Relaxed structures: ScIn2AlO6

In ScIn2AlO6, every In atom was replaced by Ga, Y or Bi. Each began in the structure of ScIn2AlO6, and the atoms and the lattice relaxed within its symmetry.

ScY2AlO6 (R3), relaxed in PBEsol:
{"group": "R3", "cell": {"a": 5.437, "c": 14.057}, "sites": [["Al", "3a", 0, 0, 0.1501], ["O", "9b", 0.0147, 0.2774, 0.2445], ["O", "9b", 0.0294, 0.6888, 0.7503], ["Sc", "3a", 0, 0, 0.3595], ["Y", "3a", 0, 0, 0.6423], ["Y", "3a", 0, 0, 0.8637]]}

ScBi2AlO6 (R3), relaxed in PBEsol:
{"group": "R3", "cell": {"a": 5.581, "c": 14.441}, "sites": [["Al", "3a", 0, 0, 0.149], ["Bi", "3a", 0, 0, 0.6381], ["Bi", "3a", 0, 0, 0.8568], ["O", "9b", 0.0108, 0.7006, 0.0866], ["O", "9b", 0.0113, 0.2659, 0.2451], ["Sc", "3a", 0, 0, 0.3609]]}

ScY2AlO6 (R3), held on the lattice of ScIn2AlO6, relaxed in PBEsol:
{"group": "R3", "cell": {"a": 5.289, "c": 13.999}, "sites": [["Al", "3a", 0, 0, 0.8498], ["O", "9b", 0.0097, 0.6453, 0.5831], ["O", "9b", 0.0724, 0.3874, 0.423], ["Sc", "3a", 0, 0, 0.6395], ["Y", "3a", 0, 0, 0.1365], ["Y", "3a", 0, 0, 0.3559]]}
